Relaxed structures: C4H4O2

In C4H4O2, every O atom was replaced by S or Se. Each began in the structure of C4H4O2, and the atoms and the lattice relaxed within its symmetry.

C4H4O2 (P21), relaxed in LDA (VASP):
{"group": "P2_1", "cell": {"a": 3.544, "b": 6.917, "c": 7.326, "beta": 101.77}, "sites": [["C", "2a", 0.0449, 0.2968, 0.9272], ["C", "2a", 0.1614, 0.4479, 0.8189], ["C", "2a", 0.262, 0.577, 0.7274], ["C", "2a", 0.3701, 0.7271, 0.6167], ["H", "2a", 0.0758, 0.8539, 0.9556], ["H", "2a", 0.1752, 0.7061, 0.1626], ["H", "2a", 0.2917, 0.2022, 0.987], ["H", "2a", 0.4271, 0.0159, 0.5957], ["O", "2a", 0.3393, 0.9006, 0.679], ["O", "2a", 0.4889, 0.6946, 0.4703]]}

C4H4O2 (P21), relaxed in r2SCAN+rVV10 (VASP):
{"group": "P2_1", "cell": {"a": 3.633, "b": 6.918, "c": 7.61, "beta": 102.27}, "sites": [["C", "2a", 0.0554, 0.2949, 0.9191], ["C", "2a", 0.1601, 0.4488, 0.8125], ["C", "2a", 0.2506, 0.579, 0.7245], ["C", "2a", 0.3573, 0.7293, 0.6175], ["H", "2a", 0.0567, 0.8513, 0.9687], ["H", "2a", 0.157, 0.7034, 0.1651], ["H", "2a", 0.2997, 0.2043, 0.9746], ["H", "2a", 0.4132, 0.0067, 0.6023], ["O", "2a", 0.3267, 0.9047, 0.6811], ["O", "2a", 0.4718, 0.6998, 0.4777]]}

C4H4S2 (P21), relaxed in LDA (VASP):
{"group": "P2_1", "cell": {"a": 3.89, "b": 8.099, "c": 7.899, "beta": 102.49}, "sites": [["C", "2a", 0.2122, 0.2983, 0.9053], ["C", "2a", 0.2459, 0.4515, 0.8216], ["C", "2a", 0.2704, 0.5781, 0.7418], ["C", "2a", 0.297, 0.7177, 0.6423], ["H", "2a", 0.0196, 0.2196, 0.8155], ["H", "2a", 0.1192, 0.3138, 0.0272], ["H", "2a", 0.3007, 0.0044, 0.6041], ["H", "2a", 0.4649, 0.23, 0.9373], ["S", "2a", 0.1639, 0.8997, 0.7189], ["S", "2a", 0.4419, 0.7091, 0.4597]]}

C4H4S2 (P21), relaxed in r2SCAN+rVV10 (VASP):
{"group": "P2_1", "cell": {"a": 4.022, "b": 8.367, "c": 8.188, "beta": 101.64}, "sites": [["C", "2a", 0.2281, 0.3029, 0.8953], ["C", "2a", 0.2532, 0.455, 0.8165], ["C", "2a", 0.2746, 0.5784, 0.7412], ["C", "2a", 0.2989, 0.7149, 0.645], ["H", "2a", 0.0346, 0.2304, 0.8141], ["H", "2a", 0.1593, 0.3149, 0.0172], ["H", "2a", 0.266, 0.9894, 0.6106], ["H", "2a", 0.4691, 0.2377, 0.9126], ["S", "2a", 0.1724, 0.8906, 0.7264], ["S", "2a", 0.434, 0.7078, 0.4674]]}
